Relaxed structures: Cu2CdGeTe4

The Cu and Ge atoms of Cu2CdGeTe4 were arranged in different patterns on the sites that they share. All patterns used one cell of 16 atoms with 6 of these sites, and the atoms and the lattice relaxed.

Cu2CdGeTe4 (Fmm2), relaxed in r2SCAN (VASP):
{"group": "Fmm2", "cell": {"a": 8.742, "b": 8.746, "c": 11.998}, "sites": [["Cd", "4a", 0, 0, 0.9999], ["Cu", "8b", 0.25, 0.25, 0.2499], ["Ge", "4a", 0, 0, 0.5001], ["Te", "8c", 0, 0.2355, 0.3624], ["Te", "8d", 0.2357, 0, 0.6377]]}

Cu2CdGeTe4 (C2), relaxed in r2SCAN (VASP):
{"group": "C2", "cell": {"a": 8.663, "b": 12.256, "c": 6.127, "beta": 134.98}, "sites": [["Cd", "2a", 0, 0.0001, 0], ["Cu", "2a", 0, 0.4998, 0], ["Cu", "2b", 0, 0.2498, 0.5], ["Ge", "2b", 0, 0.7502, 0.5], ["Te", "4c", 0.228, 0.3709, 0.4644], ["Te", "4c", 0.2359, 0.6291, 0.0078]]}

Cu2CdGeTe4 (Ama2), relaxed in PBEsol (Quantum ESPRESSO):
{"group": "Ama2", "cell": {"a": 8.675, "b": 8.637, "c": 12.111}, "sites": [["Cd", "4b", 0.25, 0.2291, 0.7495], ["Cu", "4a", 0, 0, 0.9914], ["Cu", "4b", 0.25, 0.2588, 0.2484], ["Ge", "4a", 0, 0, 0.5094], ["Te", "4b", 0.25, 0.016, 0.371], ["Te", "4b", 0.25, 0.4784, 0.385], ["Te", "8c", 0.0173, 0.2309, 0.1227]]}

Cu2CdGeTe4 (P1), relaxed in PBEsol (Quantum ESPRESSO):
16
Lattice="-3.062 3.0811 -6.0775 3.0457 -3.0345 -6.0445 -6.1172 -6.125 0.0162" pbc="T T T"
Te -1.666 -1.404 -10.475
Te -4.554 -4.473 -10.396
Te -4.667 -1.482 -7.76
Te -7.488 -4.709 -7.717
Te -4.639 -7.417 -7.582
Te -1.589 -4.691 -7.611
Cd -9.05 -3.051 -6.195
Cu -6.149 -6.057 -6.065
Ge -6.087 -0.054 -6.049
Cd -3.214 -3.002 -5.903
Te -1.318 -1.482 -4.559
Te -4.718 -4.75 -4.458
Cu -6.099 -3.107 -3.111
Cu -3.141 -6.099 -3.016
Ge -2.957 -0.019 -3.038
Cu -0.072 -2.965 -2.914
